Relaxed structures: BaPbZr2O6

In BaPbZr2O6, every Zr atom was replaced by Si, Ti, Ge or Hf. Each began in the structure of BaPbZr2O6, and the atoms and the lattice relaxed within its symmetry.

BaPbSi2O6 (Amm2), unstable to distortion according to a learned potential, relaxed in PBE (SIESTA) (doubtful: it relaxed to a cell whose proportions differ from the given one's by over 8%):
{"group": "Amm2", "cell": {"a": 6.043, "b": 6.339, "c": 7.934}, "sites": [["Ba", "2a", 0, 0, 0.9528], ["O", "2a", 0, 0, 0.4613], ["O", "2b", 0.5, 0, 0.4666], ["O", "8f", 0.2355, 0.215, 0.69], ["Pb", "2b", 0.5, 0, 0.1612], ["Si", "4c", 0.2447, 0, 0.5789]]}

BaPbTi2O6 (Amm2), unstable to distortion according to a learned potential, relaxed in PBEsol (VASP):
{"group": "Amm2", "cell": {"a": 7.845, "b": 5.62, "c": 5.672}, "sites": [["Ba", "2a", 0, 0, 0.0017], ["O", "2a", 0, 0, 0.4876], ["O", "2b", 0.5, 0, 0.4719], ["O", "8f", 0.252, 0.2493, 0.7317], ["Pb", "2b", 0.5, 0, 0.0388], ["Ti", "4c", 0.2522, 0, 0.5165]]}

BaPbTi2O6 (Amm2), unstable to distortion according to a learned potential, relaxed in PBE (SIESTA):
{"group": "Amm2", "cell": {"a": 7.917, "b": 5.733, "c": 5.81}, "sites": [["Ba", "2a", 0, 0, 0.0043], ["O", "2a", 0, 0, 0.4857], ["O", "2b", 0.5, 0, 0.4707], ["O", "8f", 0.2523, 0.2459, 0.7293], ["Pb", "2b", 0.5, 0, 0.0366], ["Ti", "4c", 0.2525, 0, 0.5225]]}

BaPbGe2O6 (P4/mmm), relaxed in PBEsol (VASP):
{"group": "P4/mmm", "cell": {"a": 3.879, "c": 7.739}, "sites": [["Ba", "1c", 0.5, 0.5, 0], ["Ge", "2g", 0, 0, 0.2532], ["O", "1a", 0, 0, 0], ["O", "1b", 0, 0, 0.5], ["O", "4i", 0, 0.5, 0.2537], ["Pb", "1d", 0.5, 0.5, 0.5]]}

BaPbGe2O6 (P4/mmm), relaxed in PBE (SIESTA):
{"group": "P4/mmm", "cell": {"a": 3.97, "c": 7.915}, "sites": [["Ba", "1c", 0.5, 0.5, 0], ["Ge", "2g", 0, 0, 0.2535], ["O", "1a", 0, 0, 0], ["O", "1b", 0, 0, 0.5], ["O", "4i", 0, 0.5, 0.2538], ["Pb", "1d", 0.5, 0.5, 0.5]]}

BaPbHf2O6 (Amm2), relaxed in PBE (SIESTA):
{"group": "Amm2", "cell": {"a": 8.37, "b": 5.914, "c": 5.956}, "sites": [["Ba", "2a", 0, 0, 0.9999], ["Hf", "4c", 0.2512, 0, 0.5007], ["O", "2a", 0, 0, 0.4928], ["O", "2b", 0.5, 0, 0.4723], ["O", "8f", 0.2495, 0.2442, 0.2364], ["Pb", "2b", 0.5, 0, 0.0476]]}

BaPbTi2O6 (Amm2), held on the lattice of BaPbZr2O6, relaxed in PBEsol (VASP):
{"group": "Amm2", "cell": {"a": 8.317, "b": 5.881, "c": 5.952}, "sites": [["Ba", "2a", 0, 0, 0.0124], ["O", "2a", 0, 0, 0.483], ["O", "2b", 0.5, 0, 0.4661], ["O", "8f", 0.2481, 0.2429, 0.7156], ["Pb", "2b", 0.5, 0, 0.0801], ["Ti", "4c", 0.2482, 0, 0.5279]]}

BaPbTi2O6 (Amm2), held on the lattice of BaPbZr2O6, relaxed in PBE (SIESTA):
{"group": "Amm2", "cell": {"a": 8.425, "b": 5.953, "c": 6.016}, "sites": [["Ba", "2a", 0, 0, 0.0119], ["O", "2a", 0, 0, 0.4835], ["O", "2b", 0.5, 0, 0.4672], ["O", "8f", 0.2487, 0.2406, 0.7161], ["Pb", "2b", 0.5, 0, 0.0719], ["Ti", "4c", 0.2491, 0, 0.5305]]}
